Relaxed structures: Cd3Zn2Te4Se

Hydrostatic pressure was applied to Cd3Zn2Te4Se. The atoms and the lattice relaxed at each pressure.

Cd3Zn2Te4Se (Cm), at 1.5 GPa, relaxed in HSE06:
{"group": "Cm", "cell": {"a": 14.575, "b": 4.4, "c": 10.863, "beta": 119.42}, "sites": [["Cd", "2a", 0.0113, 0, 0.0285], ["Cd", "2a", 0.1985, 0, 0.7977], ["Cd", "2a", 0.39, 0, 0.5912], ["Se", "2a", 0.0005, 0, 0.2652], ["Te", "2a", 0.094, 0.5, 0.6295], ["Te", "2a", 0.2165, 0, 0.0661], ["Te", "2a", 0.2813, 0.5, 0.4256], ["Te", "2a", 0.408, 0, 0.8589], ["Zn", "2a", 0.0862, 0.5, 0.3823], ["Zn", "2a", 0.3138, 0.5, 0.205]]}

Cd3Zn2Te4Se (Cm), at 1.5 GPa, relaxed in PBEsol:
{"group": "Cm", "cell": {"a": 14.405, "b": 4.35, "c": 10.743, "beta": 119.42}, "sites": [["Cd", "2a", 0.0117, 0, 0.0297], ["Cd", "2a", 0.1983, 0, 0.7976], ["Cd", "2a", 0.3897, 0, 0.5909], ["Se", "2a", 0.0007, 0, 0.2663], ["Te", "2a", 0.0938, 0.5, 0.6286], ["Te", "2a", 0.217, 0, 0.0667], ["Te", "2a", 0.2806, 0.5, 0.4245], ["Te", "2a", 0.4084, 0, 0.8592], ["Zn", "2a", 0.0859, 0.5, 0.3815], ["Zn", "2a", 0.3139, 0.5, 0.205]]}

Cd3Zn2Te4Se (Cm), at 1.5 GPa, relaxed in r2SCAN:
{"group": "Cm", "cell": {"a": 14.529, "b": 4.385, "c": 10.85, "beta": 119.39}, "sites": [["Cd", "2a", 0.1107, 0.5, 0.4094], ["Cd", "2a", 0.3014, 0.5, 0.2025], ["Cd", "2a", 0.4878, 0.5, 0.9696], ["Se", "2a", 0.4997, 0.5, 0.7338], ["Te", "2a", 0.0911, 0.5, 0.1407], ["Te", "2a", 0.22, 0, 0.576], ["Te", "2a", 0.2824, 0.5, 0.9333], ["Te", "2a", 0.4063, 0, 0.3718], ["Zn", "2a", 0.1862, 0, 0.7947], ["Zn", "2a", 0.4144, 0, 0.6182]]}

Cd3Zn2Te4Se (Cm), at 3 GPa, relaxed in HSE06:
{"group": "Cm", "cell": {"a": 14.436, "b": 4.357, "c": 10.771, "beta": 119.41}, "sites": [["Cd", "2a", 0.1102, 0.5, 0.4086], ["Cd", "2a", 0.3017, 0.5, 0.2025], ["Cd", "2a", 0.4882, 0.5, 0.9705], ["Se", "2a", 0.4993, 0.5, 0.7342], ["Te", "2a", 0.0916, 0.5, 0.1408], ["Te", "2a", 0.2191, 0, 0.575], ["Te", "2a", 0.2833, 0.5, 0.934], ["Te", "2a", 0.4062, 0, 0.3711], ["Zn", "2a", 0.1862, 0, 0.795], ["Zn", "2a", 0.4141, 0, 0.6184]]}

Cd3Zn2Te4Se (Cm), at 3 GPa, relaxed in PBEsol:
{"group": "Cm", "cell": {"a": 14.272, "b": 4.31, "c": 10.656, "beta": 119.42}, "sites": [["Cd", "2a", 0.1106, 0.5, 0.4088], ["Cd", "2a", 0.3019, 0.5, 0.2026], ["Cd", "2a", 0.4878, 0.5, 0.9691], ["Se", "2a", 0.4992, 0.5, 0.733], ["Te", "2a", 0.0912, 0.5, 0.1404], ["Te", "2a", 0.2197, 0, 0.5761], ["Te", "2a", 0.2828, 0.5, 0.9336], ["Te", "2a", 0.4064, 0, 0.372], ["Zn", "2a", 0.1862, 0, 0.7952], ["Zn", "2a", 0.4144, 0, 0.6192]]}

Cd3Zn2Te4Se (Cm), at 3 GPa, relaxed in r2SCAN:
{"group": "Cm", "cell": {"a": 14.393, "b": 4.343, "c": 10.761, "beta": 119.38}, "sites": [["Cd", "2a", 0.1109, 0.5, 0.4091], ["Cd", "2a", 0.3015, 0.5, 0.2027], ["Cd", "2a", 0.4873, 0.5, 0.9685], ["Se", "2a", 0.4996, 0.5, 0.7332], ["Te", "2a", 0.0907, 0.5, 0.1404], ["Te", "2a", 0.2203, 0, 0.5766], ["Te", "2a", 0.2822, 0.5, 0.9336], ["Te", "2a", 0.4065, 0, 0.3723], ["Zn", "2a", 0.1862, 0, 0.7948], ["Zn", "2a", 0.4148, 0, 0.6189]]}

Cd3Zn2Te4Se (Cm), at 6 GPa, relaxed in HSE06:
{"group": "Cm", "cell": {"a": 14.197, "b": 4.285, "c": 10.618, "beta": 119.4}, "sites": [["Cd", "2a", 0.1106, 0.5, 0.4082], ["Cd", "2a", 0.3019, 0.5, 0.2029], ["Cd", "2a", 0.4874, 0.5, 0.9684], ["Se", "2a", 0.4991, 0.5, 0.733], ["Te", "2a", 0.0909, 0.5, 0.1401], ["Te", "2a", 0.2196, 0, 0.576], ["Te", "2a", 0.283, 0.5, 0.9345], ["Te", "2a", 0.4064, 0, 0.3721], ["Zn", "2a", 0.1864, 0, 0.7953], ["Zn", "2a", 0.4147, 0, 0.6195]]}

Cd3Zn2Te4Se (Cm), at 6 GPa, relaxed in PBEsol:
{"group": "Cm", "cell": {"a": 14.044, "b": 4.241, "c": 10.513, "beta": 119.41}, "sites": [["Cd", "2a", 0.111, 0.5, 0.4083], ["Cd", "2a", 0.3021, 0.5, 0.2032], ["Cd", "2a", 0.487, 0.5, 0.9668], ["Se", "2a", 0.499, 0.5, 0.7316], ["Te", "2a", 0.0903, 0.5, 0.1396], ["Te", "2a", 0.2201, 0, 0.5772], ["Te", "2a", 0.2827, 0.5, 0.9344], ["Te", "2a", 0.4066, 0, 0.3732], ["Zn", "2a", 0.1865, 0, 0.7957], ["Zn", "2a", 0.4149, 0, 0.6202]]}

Cd3Zn2Te4Se (Cm), at 6 GPa, relaxed in r2SCAN:
{"group": "Cm", "cell": {"a": 14.159, "b": 4.272, "c": 10.614, "beta": 119.35}, "sites": [["Cd", "2a", 0.1112, 0.5, 0.4086], ["Cd", "2a", 0.3017, 0.5, 0.2031], ["Cd", "2a", 0.4865, 0.5, 0.9664], ["Se", "2a", 0.4994, 0.5, 0.732], ["Te", "2a", 0.0899, 0.5, 0.1397], ["Te", "2a", 0.2208, 0, 0.5775], ["Te", "2a", 0.282, 0.5, 0.9342], ["Te", "2a", 0.4066, 0, 0.3734], ["Zn", "2a", 0.1865, 0, 0.7952], ["Zn", "2a", 0.4153, 0, 0.62]]}
